Relaxed structures from a DFT study of P on Ba's site in BaTiO3 (P4mm)

They can include metastable forms and reference structures, such as a clean host or a free molecule. Learned potentials proposed many of the starting structures, and made any amorphous part.

A periodic cell (Ba11O36PTi12, charge +3), relaxed in r2SCAN:
60
Lattice="-3.972 -7.944 -4.1134 3.972 -7.944 4.1134 -7.944 3.972 4.1134" pbc="T T T"
Ti -5.847 -6.021 -2.213
O -1.933 -11.947 -1.983
O -3.964 -9.969 -2.004
O -5.981 -7.935 -2.007
O -7.969 -5.905 -1.983
O -3.951 -5.914 -2.019
Ba -3.979 -7.952 -0.082
Ba -0.029 -11.913 0.001
Ba -7.942 -3.989 -0.006
Ba -3.998 -3.999 -0.031
Ba -0.025 -3.989 -0.006
O -2.043 -13.847 0.109
O -2 -9.915 0.133
O -9.88 -6.031 0.112
O -5.97 -5.986 0.112
O -1.989 -5.984 0.082
O -5.972 -1.962 0.102
O -2.027 -2.024 0.061
O -6.027 -9.995 0.278
Ti -1.953 -1.948 1.842
Ti -2.062 -5.998 1.893
Ti -10.004 -5.887 1.902
Ti -6.034 -5.937 1.921
Ti -9.944 -2.076 1.901
Ti -5.988 -2.014 1.911
Ti 1.875 -10.054 2.024
Ti -1.992 -9.956 1.951
Ti 1.853 -5.832 2.044
O -1.958 -11.871 2.114
O -3.996 -9.978 2.134
O 0.032 -9.861 2.106
Ti -5.837 -9.799 2.074
O -6.02 -7.964 2.15
O -2 -7.936 2.124
O -7.918 -5.958 2.121
O -3.972 -5.987 2.069
O 0.022 -6.02 2.121
O -9.889 -3.976 2.093
O -5.966 -3.972 2.053
O -1.96 -3.987 2.06
O -7.92 -1.991 2.115
O -3.975 -1.955 2.062
O -9.863 0.042 2.11
O -6.013 0.023 2.135
Ba -3.952 -3.954 3.772
Ba -3.947 -7.9 4.101
Ba -0.004 -7.941 4.114
Ba -7.952 -3.974 4.066
Ba -0.036 -3.953 4.091
Ba -3.952 -0.042 4.088
O -5.89 -9.865 4.222
O -5.884 -5.874 4.329
O -5.889 -2.061 4.349
O -2.054 -5.881 4.371
Ti -1.848 -6.076 6.177
O -3.973 -5.571 6.496
O -5.569 -3.964 6.515
O -2.361 -3.971 6.535
O -3.967 -2.365 6.513
P -3.967 -3.97 6.656

A periodic cell (Ba11O36PTi12, charge +1), relaxed in r2SCAN:
60
Lattice="-3.972 -7.944 -4.1134 3.972 -7.944 4.1134 -7.944 3.972 4.1134" pbc="T T T"
Ti -5.835 -6.038 -2.255
O -2.025 -11.803 -2.064
O -4.019 -9.926 -1.957
O -6.022 -7.915 -1.985
O -1.977 -7.897 -1.972
O -7.969 -5.929 -2.029
O -3.975 -5.896 -2.004
Ti -2.031 -9.935 -1.94
Ba -0.018 -11.931 -0.017
O -2.018 -9.916 0.03
Ba -4.011 -7.926 -0.043
Ba -7.936 -3.985 -0.004
Ba -3.978 -3.985 -0.036
Ba -0.009 -4.01 0.001
O -2.024 -13.853 0.061
O -5.978 -5.957 0.133
O -2.005 -5.954 0.109
O -5.965 -1.988 0.075
O -2.021 -2.005 0.084
O -5.982 -9.96 0.203
Ti -1.975 -5.952 1.937
Ti -9.947 -2.073 1.895
Ti -1.94 -1.95 1.885
Ti -2.083 -9.954 2.011
Ti 1.877 -9.964 1.978
Ti -6.06 -9.824 2.027
Ti -5.948 -5.931 1.957
Ti -5.951 -2.041 1.953
O -1.996 -11.879 2.077
O -3.986 -9.973 2.103
O -7.974 -9.853 2.076
O 0.01 -9.926 2.076
O -2.016 -7.965 2.095
O -5.984 -7.941 2.122
O 1.948 -7.899 2.057
O -4.015 -5.965 2.104
O -8.007 -5.934 2.06
O -0.036 -5.945 2.102
O -5.971 -3.965 2.095
O -2.018 -3.965 2.093
O -7.936 -1.979 2.081
O -4.014 -1.962 2.089
O -5.985 0.022 2.09
O -9.872 0.069 2.104
Ba 0.063 -7.979 4.029
Ba -4 -7.949 4.085
Ba -7.951 -3.961 4.093
Ba -0.027 -3.962 4.063
Ba -3.988 -3.945 4.059
Ba -3.996 -0.003 4.111
O -6.22 2.234 4.096
O -5.929 -9.891 4.191
O -5.927 -5.944 4.244
O -2.01 -5.948 4.199
O -5.967 -1.971 4.215
Ti -1.823 -6.115 5.981
Ti -5.938 -2.087 6.09
O -3.919 -5.727 6.446
O -2.224 -4.029 6.454
P -3.332 -4.637 7.549

A periodic cell (Ba11O36PTi12, charge +2, atomic moments summing to 0.6 μB), relaxed in r2SCAN:
60
Lattice="-3.972 -7.944 -4.1134 3.972 -7.944 4.1134 -7.944 3.972 4.1134" pbc="T T T"
Ti -5.853 -6.023 -2.206
O -1.925 -11.961 -1.992
O -3.959 -9.971 -1.988
O -5.987 -7.927 -1.989
O -1.944 -7.945 -2
O -7.985 -5.892 -1.992
O -3.95 -5.905 -1.997
Ba -3.979 -7.949 -0.063
Ba -0.024 -11.931 -0.012
Ba -7.955 -3.986 -0.013
Ba -3.991 -3.987 -0.02
Ba -0.03 -3.967 -0.013
O -2.04 -13.846 0.121
O -1.996 -9.92 0.137
O -9.881 -6.023 0.118
O -5.969 -5.98 0.126
O -1.986 -5.977 0.106
O -5.968 -1.965 0.111
O -2.033 -2.027 0.089
O -5.998 -9.966 0.218
Ti -2.055 -5.992 1.926
Ti -10.007 -5.887 1.903
Ti -6.035 -5.938 1.942
Ti -9.946 -2.066 1.905
Ti -5.988 -2.01 1.932
Ti -1.961 -1.957 1.872
Ti -1.989 -9.961 1.957
Ti 1.905 -10.025 1.995
Ti -5.871 -9.837 2.028
Ti 1.889 -5.864 2.003
O -1.953 -11.869 2.123
O -4.005 -9.99 2.126
O 0.042 -9.857 2.105
O -6.03 -7.98 2.135
O -1.999 -7.942 2.125
O -7.92 -5.957 2.121
O -3.968 -5.983 2.086
O 0.043 -6.032 2.116
O -5.959 -3.97 2.073
O -1.965 -3.983 2.086
O -7.925 -1.991 2.116
O -3.979 -1.957 2.081
O -6.025 0.04 2.122
O -9.857 0.053 2.108
Ba -3.954 -3.955 3.881
Ba -3.956 -7.922 4.091
Ba 0.019 -7.949 4.109
Ba -7.955 -3.974 4.073
Ba -0.019 -3.963 4.081
Ba -3.966 -0.023 4.077
O -5.893 -9.869 4.231
O -5.909 -5.907 4.284
O -2.023 -5.911 4.307
O -5.914 -2.03 4.29
Ti -1.882 -6.043 6.131
O -3.974 -5.594 6.434
O -5.597 -3.966 6.441
O -3.967 -2.343 6.447
O -2.337 -3.972 6.454
P -3.973 -3.973 6.903

A periodic cell (Ba11O36PTi12, charge +3), relaxed in r2SCAN:
60
Lattice="-3.972 -7.944 -4.1134 3.972 -7.944 4.1134 -7.944 3.972 4.1134" pbc="T T T"
Ti -5.854 -6.117 -2.189
O -5.966 -7.943 -1.959
O -7.986 -5.983 -1.964
O -3.93 -5.945 -1.965
O -1.964 -4.033 -2.033
O -3.872 -10.013 -1.932
O -1.891 -7.99 -1.927
Ti -2.037 -9.922 -1.712
O -1.689 -1.805 -0.052
Ba -0.029 -12.056 -0.025
Ba 0.011 -7.958 0.022
Ba -7.968 -4.06 0.017
Ba -0.035 -4.074 0.027
O -2.014 -13.881 0.115
O -1.949 -9.983 0.087
Ba -4.015 -7.978 0.052
O -5.945 -5.979 0.12
O -1.963 -6.008 0.095
O -11.641 -4.05 0.104
Ba -3.977 -4.043 0.054
O -5.967 -2.006 0.069
Ti -6.026 -6.085 1.948
Ti -2.043 -6.073 1.94
Ti -10.022 -2.177 1.919
O -5.89 -11.948 2.025
O -7.882 -9.907 2.045
O -7.986 -6 2.016
Ti -6.025 -2.091 2.005
O -3.896 -1.998 2.038
O -1.963 -11.897 2.132
O -3.934 -9.953 2.108
O 0.037 -9.948 2.121
O -1.955 -7.964 2.103
O -5.945 -7.949 2.107
O 0.11 -6.058 2.107
O -3.933 -5.978 2.101
O -1.932 -3.959 2.056
O -5.948 -3.949 2.106
O -7.899 -2.016 2.09
Ti -6.072 -10.102 2.188
Ti -2.088 -10.043 2.179
O -6.006 0.087 2.197
Ti -1.972 -2.052 2.252
Ba -3.975 -7.999 4.085
Ba 0.037 -8.012 4.126
Ba -3.978 -4.008 4.057
Ba 0.004 -4.031 4.144
O -1.978 -2.027 4.108
Ba -3.95 -0.071 4.101
O -5.883 -9.943 4.159
O -5.963 -5.986 4.191
O -1.975 -6.012 4.158
O -5.924 -2.068 4.247
Ti -1.868 -6.01 5.939
Ti -6.143 -6.22 5.975
Ti -5.97 -1.898 6.112
O -5.93 -0.01 6.149
O -3.941 -5.818 6.465
O -5.618 -4.066 6.475
P -4.62 -4.787 7.49

A periodic cell (Ba11O36PTi12, charge +1), relaxed in r2SCAN:
60
Lattice="-3.972 -7.944 -4.1134 3.972 -7.944 4.1134 -7.944 3.972 4.1134" pbc="T T T"
Ti -5.873 -6.043 -2.202
O -1.987 -11.925 -2.014
O -3.936 -9.937 -1.97
O -5.971 -7.896 -1.968
O -1.953 -7.921 -1.988
O -7.962 -5.949 -2.011
O -3.944 -5.906 -1.994
O -1.969 -3.967 -2.022
O -5.96 -9.919 -0.001
Ba -3.994 -7.943 -0.006
Ba -0.03 -7.933 -0.03
Ba -7.949 -3.991 -0.024
Ba -4.002 -3.979 0.027
Ba -0.014 -3.996 0.007
O -1.747 -1.742 -0.031
O -2.007 -13.862 0.1
O -1.983 -9.918 0.122
O -9.909 -5.964 0.096
O -1.986 -5.958 0.118
O -5.943 -5.933 0.115
O -5.962 -1.969 0.128
Ti 1.813 -10.103 1.881
Ti -10.036 -5.88 1.902
Ti -10.005 -2.091 1.885
Ti -2.08 -9.982 1.955
Ti -6.024 -6.009 1.953
Ti -2.041 -6.004 1.956
Ti -6.028 -2.027 1.967
O -5.916 -11.86 2.068
O -1.972 -11.881 2.107
Ti -6.066 -10.021 2.123
O -7.902 -9.882 2.05
O -3.956 -9.903 2.101
O 0.025 -9.905 2.117
O -5.937 -7.905 2.104
O -1.97 -7.905 2.125
O 0.057 -6.003 2.128
O -7.923 -5.937 2.104
O -3.93 -5.926 2.117
O -5.943 -3.921 2.126
O -1.956 -3.902 2.052
O -7.949 -1.974 2.093
O -3.911 -1.949 2.053
O -6.011 0.057 2.139
Ti -1.997 -1.983 2.219
O 2.212 -7.996 2.341
P 3.302 -8.604 3.441
Ba -7.994 -7.981 4.041
Ba -3.959 -7.953 4.075
Ba -0.032 -7.946 4.126
Ba -3.976 -3.969 4.093
Ba -0.025 -3.972 4.105
Ba -3.984 0.005 4.119
O -5.946 -9.907 4.154
O -5.951 -5.941 4.209
O -2.035 -5.94 4.289
O -5.956 -2.029 4.269
Ti -1.89 -5.973 6.137
Ti -5.998 -1.886 6.119
O -4.036 -5.726 6.455

A periodic cell (Ba25O78PTi26, charge +3), relaxed in r2SCAN:
130
Lattice="11.9159 3.972 0 0 11.9159 -4.1134 3.972 0 12.3402" pbc="T T T"
O 0.229 11.852 -3.98
O 5.94 13.863 -4.001
O 1.993 8.046 -2.067
O 3.94 9.932 -2.055
Ti 5.886 9.903 -2.133
Ti 9.876 9.987 -2.116
O 8.04 13.88 -2.053
O 5.966 7.926 -1.974
O 7.957 9.926 -1.98
O 11.92 9.928 -1.964
O 5.969 11.907 -1.981
O 9.941 11.918 -2.013
O 2.048 11.887 -1.925
O 11.95 13.855 -1.884
Ti 9.915 13.949 -1.824
Ti 1.897 9.91 -1.707
Ba 3.949 3.948 0.002
Ba 7.904 3.942 0.045
Ba 3.972 7.878 0.021
Ba 7.913 7.921 0.002
Ba 11.911 7.88 0
Ba 3.977 11.919 0.03
Ba 7.912 11.891 0.015
O 2.044 2.005 0.103
O 5.953 5.922 0.135
O 1.97 5.967 0.132
O 9.88 5.966 0.119
O 1.987 9.898 0.118
O 5.912 9.913 0.114
O 9.907 9.909 0.122
Ba 11.878 11.835 0.075
O 9.918 13.893 0.055
Ti 1.863 1.834 1.895
Ti 9.962 5.86 1.913
Ti 5.864 1.945 1.978
Ti 1.985 5.832 1.983
Ti 5.976 5.904 1.974
Ti 9.909 9.828 1.965
Ti 5.944 9.862 1.953
O 4.002 1.962 2.116
O 5.965 3.947 2.133
O 1.973 3.968 2.112
O 3.948 5.943 2.138
O 7.918 5.933 2.129
O 5.933 7.928 2.112
O 9.906 7.939 2.123
Ti 1.967 9.842 2.116
O 3.939 9.917 2.132
O 7.91 9.914 2.111
O 11.883 9.91 2.133
O 5.947 11.92 2.124
O 9.915 11.944 2.107
Ti 9.886 13.868 2.124
O 11.919 13.901 2.123
O 9.889 3.967 2.196
O 11.903 5.989 2.169
O 1.965 7.973 2.151
Ba 3.953 3.911 4.092
Ba 7.904 3.968 4.149
Ba 3.978 7.842 4.087
Ba 7.964 7.878 4.088
Ba 11.901 7.902 4.113
Ba 11.84 11.807 4.066
Ba 3.954 11.925 4.071
Ba 7.938 11.9 4.077
Ba 11.873 4 4.172
O 5.919 9.878 4.168
O 9.921 13.873 4.194
O 13.896 13.883 4.196
O 1.969 1.962 4.284
O 5.968 1.971 4.257
O 9.911 5.945 4.296
O 5.937 5.971 4.291
O 9.887 9.906 4.276
O 13.883 9.897 4.266
Ti 6.05 9.911 5.946
Ti 13.689 13.668 5.997
Ti 5.918 1.928 6.108
Ti 5.942 5.885 6.137
Ti 9.896 5.947 6.121
Ti 13.861 5.877 6.105
Ti 13.924 9.796 6.108
Ti 9.98 9.894 6.121
Ti 9.794 13.865 6.117
O 7.956 1.99 6.234
O 5.996 11.878 6.156
O 9.922 11.913 6.244
O 13.89 11.902 6.242
O 11.932 13.899 6.233
O 3.978 1.981 6.252
O 5.939 3.999 6.251
O 9.912 3.964 6.257
O 13.886 3.969 6.253
O 3.933 5.964 6.263
O 7.901 5.981 6.269
O 11.901 5.958 6.274
O 9.904 7.945 6.276
O 13.887 7.935 6.278
O 5.855 8.068 6.345
O 7.869 9.918 6.3
O 11.885 9.928 6.257
O 3.966 10.085 6.497
P 15.201 15.085 7.516
Ba 3.959 3.941 8.238
Ba 7.894 3.947 8.246
Ba 11.856 3.987 8.222
Ba 7.877 11.898 8.238
O 14.162 14.098 8.208
Ba 3.957 7.875 8.322
Ba 7.938 7.892 8.266
Ba 11.892 7.923 8.252
Ba 11.871 11.889 8.284
O 5.955 1.967 8.368
O 9.91 5.944 8.385
O 13.893 5.875 8.43
O 5.933 5.952 8.369
O 9.92 9.93 8.363
O 13.89 9.931 8.374
Ti 5.832 1.865 10.24
Ti 5.909 5.862 10.23
Ti 9.877 5.918 10.229
O 3.989 2.025 10.308
O 7.967 1.968 10.338
Ti 13.877 6.061 10.27
O 9.926 3.935 10.353
O 5.962 3.998 10.359
O 11.958 5.864 10.379
O 7.954 5.954 10.371
O 13.891 7.911 10.359
O 14.2 3.871 10.612

A periodic cell (Ba25O78PTi26, charge +1), relaxed in r2SCAN:
130
Lattice="11.9159 3.972 0 0 11.9159 -4.1134 3.972 0 12.3402" pbc="T T T"
Ti 1.904 9.934 -2.186
Ti 5.914 9.921 -2.143
Ti 9.909 9.997 -2.142
O 8.045 13.903 -2.062
O 6.004 7.934 -1.993
O 2.004 7.962 -1.992
O 4.028 9.936 -1.997
O 7.993 9.936 -1.986
O 11.929 9.927 -1.985
O 2.037 11.924 -1.962
O 6 11.923 -1.991
O 9.958 11.935 -2.048
O 11.942 13.878 -1.944
Ti 9.935 13.964 -1.906
Ba 3.962 3.967 -0.013
Ba 7.916 3.97 0.025
Ba 3.967 7.936 -0.03
Ba 7.93 7.949 -0.002
Ba 11.933 7.911 -0.015
Ba 3.974 11.903 -0.017
Ba 7.935 11.909 0.005
Ba 11.943 11.89 0.005
O 9.938 13.909 0.032
O 2.022 2.003 0.099
O 5.966 1.977 0.103
O 1.997 5.958 0.129
O 5.964 5.951 0.133
O 9.907 5.986 0.123
O 1.997 9.933 0.142
O 5.963 9.929 0.137
O 9.935 9.936 0.116
Ti 1.891 1.883 1.895
Ti 9.968 5.895 1.922
Ti 5.889 1.972 1.954
Ti 2.002 5.887 1.969
Ti 5.982 5.948 1.975
Ti 1.998 9.874 1.963
Ti 5.955 9.914 1.972
Ti 9.934 9.868 1.957
Ti 9.929 13.883 2.043
O 4.013 1.978 2.102
O 1.992 3.982 2.112
O 5.98 3.963 2.123
O 3.973 5.958 2.129
O 7.946 5.958 2.123
O 11.921 5.993 2.145
O 5.962 7.945 2.126
O 1.985 7.964 2.133
O 9.934 7.961 2.114
O 3.977 9.934 2.128
O 7.943 9.936 2.134
O 11.91 9.932 2.12
O 5.962 11.919 2.13
O 9.93 11.957 2.098
O 11.901 13.913 2.11
O 9.92 3.987 2.181
Ba 3.973 3.938 4.083
Ba 7.921 3.987 4.133
Ba 11.942 3.977 4.113
Ba 4 7.903 4.08
Ba 7.956 7.933 4.096
Ba 11.925 7.921 4.097
Ba 3.986 11.915 4.095
Ba 7.932 11.903 4.091
Ba 11.882 11.855 4.053
O 5.976 1.98 4.241
O 9.933 13.893 4.191
O 13.909 13.904 4.223
O 1.991 1.979 4.267
O 5.955 5.962 4.254
O 9.937 5.965 4.265
O 5.908 9.919 4.299
O 9.933 9.928 4.253
O 13.902 9.917 4.256
Ti 13.736 13.729 6.01
Ti 5.944 1.967 6.091
Ti 5.965 5.944 6.099
Ti 13.899 5.888 6.091
Ti 9.936 5.957 6.09
Ti 13.941 9.829 6.094
Ti 6.066 9.929 6.143
Ti 9.997 9.921 6.098
Ti 9.827 13.888 6.08
O 3.985 1.99 6.243
O 7.962 1.996 6.219
O 5.954 3.984 6.237
O 9.93 3.977 6.23
O 3.957 5.958 6.24
O 7.932 5.98 6.243
O 5.897 7.974 6.25
O 7.929 9.923 6.241
O 11.912 9.942 6.241
O 6.013 11.929 6.197
O 9.938 11.923 6.231
O 13.92 11.93 6.244
O 11.94 13.914 6.231
O 13.907 3.99 6.25
O 11.924 5.967 6.252
O 9.935 7.956 6.251
O 13.903 7.958 6.26
O 3.914 10.148 6.475
P 15.235 15.225 7.576
Ba 3.988 3.958 8.226
Ba 7.914 3.965 8.223
Ba 11.894 3.985 8.2
Ba 7.945 7.924 8.239
Ba 11.916 7.935 8.231
Ba 7.902 11.905 8.225
O 14.147 14.14 8.236
Ba 3.992 7.917 8.254
O 5.997 9.899 8.342
O 9.947 9.94 8.348
Ba 11.89 11.908 8.257
O 5.97 1.985 8.365
O 9.944 5.946 8.365
O 13.909 5.902 8.411
O 5.958 5.96 8.353
O 13.905 9.931 8.353
Ti 5.857 1.901 10.233
Ti 5.937 5.918 10.208
Ti 9.908 5.936 10.207
O 3.997 2.025 10.315
O 7.985 1.988 10.342
O 9.948 3.954 10.343
O 7.981 5.96 10.35
Ti 13.898 6.059 10.252
O 5.982 4.001 10.358
O 11.97 5.89 10.367
O 13.911 7.919 10.354
O 14.129 3.907 10.591

A periodic cell (Ba25O78PTi26, charge +2, atomic moments summing to 0.6 μB), relaxed in r2SCAN:
130
Lattice="11.9159 3.972 0 0 11.9159 -4.1134 3.972 0 12.3402" pbc="T T T"
Ti 5.923 9.929 -2.154
Ti 1.912 10.015 -2.211
Ti 9.913 10.007 -2.158
Ti 9.961 13.981 -2.217
O 0.021 5.944 -2.005
O 1.993 7.908 -2.007
O 5.984 7.903 -2.003
O 4.009 9.913 -2.005
O 7.989 9.892 -2.009
O 2.021 11.914 -1.998
O 5.984 11.9 -2.014
O 9.949 11.885 -2.01
O 7.956 13.901 -2.008
O 11.922 13.866 -1.998
Ba 3.984 11.913 -0.06
Ba 3.995 3.987 0.011
Ba 7.962 3.974 0.011
Ba 3.966 7.943 -0.032
Ba 11.92 7.927 0.002
Ba 7.943 7.954 -0.013
Ba 7.962 11.922 -0.042
Ba 11.913 11.91 -0.02
O 2.046 2.033 0.105
O 5.969 1.983 0.105
O 1.992 5.951 0.101
O 5.973 5.961 0.109
O 9.889 6.007 0.108
O 1.977 9.931 0.096
O 5.976 9.922 0.096
O 9.939 9.924 0.106
O 9.942 13.914 0.124
Ti 1.949 1.95 1.901
Ti 5.964 1.987 1.948
Ti 2.004 5.925 1.942
Ti 9.993 5.919 1.9
Ti 1.976 9.896 1.913
Ti 5.976 9.907 1.925
Ti 9.947 9.901 1.945
Ti 9.939 13.886 1.946
Ti 5.998 5.953 1.951
O 3.994 1.979 2.101
O 1.988 3.992 2.102
O 5.967 3.981 2.098
O 9.909 3.976 2.114
O 3.969 5.974 2.105
O 7.935 5.963 2.11
O 11.923 5.994 2.115
O 1.986 7.973 2.105
O 5.966 7.965 2.11
O 9.938 7.965 2.109
O 3.978 9.935 2.071
O 7.942 9.938 2.109
O 11.919 9.941 2.103
O 5.973 11.935 2.076
O 9.93 11.939 2.108
O 11.925 13.919 2.114
Ba 3.977 11.915 3.869
Ba 3.98 7.933 4.046
Ba 7.97 11.912 4.046
Ba 3.972 3.955 4.053
Ba 7.959 3.977 4.076
Ba 11.909 3.979 4.059
Ba 7.975 7.93 4.065
Ba 11.923 7.947 4.077
Ba 11.926 11.907 4.052
O 1.979 1.993 4.221
O 5.975 1.996 4.212
O 5.956 5.966 4.239
O 9.941 5.968 4.247
O 9.937 9.948 4.246
O 13.911 9.941 4.248
O 5.919 9.984 4.289
O 9.937 13.905 4.254
O 13.953 13.959 4.303
Ti 5.977 1.962 6.034
Ti 13.896 5.927 6.036
Ti 5.971 5.894 6.073
Ti 9.939 5.949 6.071
Ti 6.064 9.837 6.115
Ti 10.009 9.933 6.083
Ti 13.954 9.858 6.083
Ti 13.822 13.805 6.121
Ti 9.939 13.898 6.082
O 3.98 2.009 6.191
O 7.939 2.01 6.228
O 5.963 3.989 6.223
O 9.932 4 6.231
O 13.896 3.994 6.19
O 3.973 5.96 6.232
O 7.929 5.994 6.226
O 11.925 5.988 6.231
O 5.89 7.996 6.226
O 9.92 7.986 6.23
O 13.904 7.964 6.228
O 7.906 10.021 6.223
O 11.925 9.965 6.224
O 9.964 11.945 6.237
O 13.982 11.97 6.228
O 11.959 13.973 6.225
O 3.977 10.286 6.436
O 5.605 11.908 6.445
P 3.981 11.912 6.891
Ba 3.976 3.973 8.183
Ba 7.953 3.981 8.182
Ba 11.905 3.977 8.167
Ba 7.959 7.935 8.216
Ba 3.977 7.974 8.228
Ba 11.908 7.952 8.201
Ba 7.938 11.909 8.239
Ba 11.905 11.898 8.239
O 5.959 5.952 8.345
O 6.012 9.881 8.338
O 9.935 9.921 8.34
O 13.918 9.926 8.334
O 13.855 13.856 8.329
O 5.922 1.933 8.412
O 9.938 5.948 8.358
O 13.956 5.904 8.407
Ti 6.055 2.076 10.237
Ti 9.861 5.949 10.197
Ti 5.908 6.041 10.189
Ti 13.813 6.045 10.234
O 7.92 1.91 10.34
O 5.895 3.902 10.34
O 7.956 5.921 10.335
O 11.97 5.866 10.339
O 13.988 7.879 10.337
O 9.912 3.941 10.353
O 3.986 1.621 10.552
O 14.272 3.97 10.561

A periodic cell (Ba11O36PTi12, charge +3), relaxed in r2SCAN:
60
Lattice="-3.972 -7.944 -4.1134 3.972 -7.944 4.1134 -7.944 3.972 4.1134" pbc="T T T"
Ti -5.84 -6.028 -2.233
O -6.006 -7.889 -2.023
O -7.982 -5.869 -1.973
O -3.962 -5.909 -1.986
O -1.972 -3.973 -2.037
O -1.938 -7.895 -1.892
O -4.02 -9.916 -1.799
Ti -2.155 -9.783 -1.812
Ba -4.02 -11.88 0.029
Ba -0.026 -11.85 0.029
O -2.003 -9.905 0.027
Ba -4.046 -7.887 0.039
Ba -0.01 -7.899 0.016
Ba -8.042 -3.993 -0.009
Ba -3.998 -4.007 0.007
Ba -0.019 -4.041 0.016
O -2.019 -13.766 0.09
O -5.985 -5.937 0.13
O -1.972 -5.936 0.124
O -1.969 -2.121 0.108
O -5.967 -1.976 0.051
O -6.003 -9.905 0.228
Ti -6.067 -5.912 1.936
Ti -10.001 -2.061 1.914
Ti -5.993 -2.046 1.928
Ti -1.974 -2.008 1.918
Ti 1.91 -10.102 2.047
Ti -2.042 -5.988 1.956
O -7.989 -5.93 2.034
O -1.947 -11.831 2.108
O -3.983 -9.971 2.134
Ti -2.111 -9.948 2.132
Ti -6.109 -9.76 2.05
O 0.099 -9.836 2.136
O -7.945 -9.675 2.123
O -1.991 -7.964 2.093
O 0.138 -6.051 2.124
O -3.941 -5.931 2.107
O -1.929 -3.977 2.149
O -5.975 -3.947 2.078
O -7.894 -1.961 2.074
O -3.958 -1.993 2.068
O -5.878 -0.01 2.116
O -5.941 -7.876 2.168
Ba -3.98 -3.933 3.973
Ba 0.154 -7.988 4.053
Ba -4.007 -7.933 4.071
O -1.897 -6.023 4.125
Ba -3.944 -0.009 4.067
O -5.95 -9.924 4.214
O -6.819 2.631 4.193
O -5.903 -2.043 4.309
O -5.922 -5.829 4.35
Ti -1.786 -6.18 5.877
Ti -5.941 -1.721 6.143
O -6.021 0.127 6.103
O -3.831 -6.043 6.207
O -2.438 -4.034 6.291
O -4.964 -4.084 6.966
P -3.598 -4.746 7.105

A periodic cell (Ba11O36PTi12, charge +3), relaxed in r2SCAN:
60
Lattice="-3.972 -7.944 -4.1134 3.972 -7.944 4.1134 -7.944 3.972 4.1134" pbc="T T T"
Ti -5.809 -5.882 -2.309
O -3.912 -5.888 -2.048
Ba -4 -8.01 -0.065
Ba -7.894 -4.032 -0.061
O -1.985 -13.852 0.005
O -2.041 -9.96 0.048
O -9.806 -6.043 -0.029
O -5.914 -6.036 0.033
Ba -3.986 -4.026 -0.03
O -1.751 -1.853 0.002
O -1.993 -6.029 0.067
O -5.96 -2.019 0.085
P -0.729 -0.826 0.692
O -0.062 -1.847 1.737
O -1.724 -0.123 1.747
Ti -9.792 -6.041 1.808
Ti -2.127 -9.964 1.881
Ti 1.722 -9.991 1.911
Ti -5.879 -6.087 1.883
Ti -1.973 -6.089 1.892
Ti -9.967 -2.169 1.879
Ti -6.055 -2.096 1.921
O -1.984 -11.977 2.031
O -3.978 -9.979 2.04
O -5.941 -7.958 2.044
O -7.939 -5.98 2.033
O 1.956 -3.918 2.025
O -7.95 -2.026 2.049
O -3.844 1.828 2.02
O -0.054 -10.005 2.066
O -1.998 -7.999 2.054
O -3.954 -6.008 2.065
O -0.021 -6.025 2.083
O -9.896 -3.973 2.074
O -5.935 -3.98 2.071
O -2 -4.034 2.056
O -3.968 -1.99 2.065
O -6.024 0.028 2.102
O -9.787 0.122 2.128
Ti -6.068 -10.149 2.203
Ti -2.197 -2.254 2.268
Ba -7.936 -7.996 3.973
Ba -3.967 -8.011 4.046
Ba -0.046 -8.001 4.042
Ba -7.941 -4.03 4.012
Ba 0.011 -4.022 4.02
O -1.978 -2.051 4.042
O -5.916 -9.942 4.105
Ba -7.913 -0.146 4.088
Ba -3.935 -0.1 4.113
O -5.922 -6.006 4.217
Ba -4.023 -4.097 4.154
O -5.959 -2.036 4.217
O -2.038 -6.008 4.294
Ti -1.69 -6.053 6.129
O -5.984 -4.031 6.141
O -1.896 -4.025 6.121
Ti -5.941 -2.161 6.071
O -3.943 -2.006 6.104
O -3.853 -4.029 8.04
